Relaxed structures: Mg3CdSn2O6

In Mg3CdSn2O6, every O atom was replaced by S or Se. Each began in the structure of Mg3CdSn2O6, and the atoms and the lattice relaxed within its symmetry.

Mg3CdSn2O6 (P4mm), unstable to distortion according to a learned potential, relaxed in rev-vdW-DF2 (VASP):
{"group": "P4mm", "cell": {"a": 3.965, "c": 12.547}, "sites": [["Cd", "1a", 0, 0, 0.0843], ["Mg", "1b", 0.5, 0.5, 0.2537], ["Mg", "1b", 0.5, 0.5, 0.6292], ["Mg", "1b", 0.5, 0.5, 0.9818], ["O", "2c", 0, 0.5, 0.0122], ["O", "2c", 0, 0.5, 0.2906], ["O", "2c", 0, 0.5, 0.6595], ["Sn", "1a", 0, 0, 0.3791], ["Sn", "1a", 0, 0, 0.7472]]}

Mg3CdSn2S6 (P4mm), unstable to distortion according to a learned potential, relaxed in rev-vdW-DF2 (VASP):
{"group": "P4mm", "cell": {"a": 4.924, "c": 12.054}, "sites": [["Cd", "1a", 0, 0, 0.0635], ["Mg", "1b", 0.5, 0.5, 0.2862], ["Mg", "1b", 0.5, 0.5, 0.6222], ["Mg", "1b", 0.5, 0.5, 0.9621], ["S", "2c", 0, 0.5, 0.3103], ["S", "2c", 0, 0.5, 0.6466], ["S", "2c", 0, 0.5, 0.9881], ["Sn", "1a", 0, 0, 0.4203], ["Sn", "1a", 0, 0, 0.7556]]}

Mg3CdSn2Se6 (P4mm), unstable to distortion according to a learned potential, relaxed in rev-vdW-DF2 (VASP):
{"group": "P4mm", "cell": {"a": 5.17, "c": 12.285}, "sites": [["Cd", "1a", 0, 0, 0.0631], ["Mg", "1b", 0.5, 0.5, 0.2847], ["Mg", "1b", 0.5, 0.5, 0.6173], ["Mg", "1b", 0.5, 0.5, 0.9509], ["Se", "2c", 0, 0.5, 0.3133], ["Se", "2c", 0, 0.5, 0.6488], ["Se", "2c", 0, 0.5, 0.9869], ["Sn", "1a", 0, 0, 0.4261], ["Sn", "1a", 0, 0, 0.7601]]}
